WVN (R3m)

WVN was built from WMoN (R3m; itself made from Mo2N by substitution) by replacing Mo by V.

The geometry is from PBEsol (our DFT code, 420 eV cutoff) under symmetry constraints. Values from the machine-learned potential SevenNet-l3i5 follow a separate relaxation.

Computing times, on virtual CPUs of a shared Intel Xeon (Granite Rapids) server
Method | k-points | One run
PBEsol (our DFT code) | 14×14×14 | 55 s on 1 CPU
r2SCAN (our DFT code) | 14×14×14 | 60 s on 1 CPU
SevenNet-l3i5 | n/a | under 1 s on 1 CPU
One run is the wall time to compute the 3-atom cell from scratch, at fixed geometry with those k-points, plus any analysis of its bands, orbitals and charges, which differs between methods.

The plasma energy is the unscreened one, from the bands' slopes on the Fermi surface, which was sampled on a fine grid of its own, and not on the k-mesh. It is not the plasmon's energy, which is shifted by transitions between bands. Among metals that have been measured, Drude fits to optical data mostly come within 10% of such values for simple and noble metals. They are up to about 40% lower for transition metals and their compounds, and lower still for strongly correlated ones. The mean over directions is a root mean square. Spin-orbit coupling can matter with W: in tests on metals with 5d elements, it lowered the plasma energy by 5% typically and 17% at most. The resistivity is only the part that phonons cause in a perfect, ordered crystal, by the Boltzmann equation with harmonic phonons and no thermal expansion. In tests, half of 39 compounds measured 1.2 to 2 times PBEsol's, in part from their defects. A third measured more, carbides often several times as much, and a few somewhat less. Spin-orbit coupling is left out, and can matter with W: in tests with Ta, W, Re, Ir and Pt, leaving it out put the resistivity 4 to 36% low. The mean over directions is the inverse of the mean conductivity, and is near a polycrystal's value.

The crystal is trigonal (R3m). Its primitive cell in extended XYZ format, in Å:
3
Lattice="1.4141 2.4492 0 -1.4141 2.4492 0 0 -1.6328 4.8075" pbc="T T T"
N 0 0 0.052
V 0 3.266 1.236
W 0 0 3.519

Method | Formation energy (eV/atom) | Volume per atom (Å³) | Resistivity from phonons at 300 K (mean over directions), in μΩ cm | Drude plasma energy (mean over directions), in eV
PBEsol | −0.594 | 11.10 | 26.9 | 4.56
SevenNet-l3i5 | −0.404 | 11.45 | n/a | n/a

It has no band gap in PBEsol, and the states at the Fermi level are mainly V d and W d. r2SCAN in our DFT code disagrees on the resistivity from phonons at 300 K (mean over directions), giving 43.5 μΩ cm. Local-orbital LDA in the program SIESTA disagrees on the formation energy, giving −0.913 eV/atom.

At 0 K, PBEsol finds no imaginary vibration in a supercell of 81 atoms.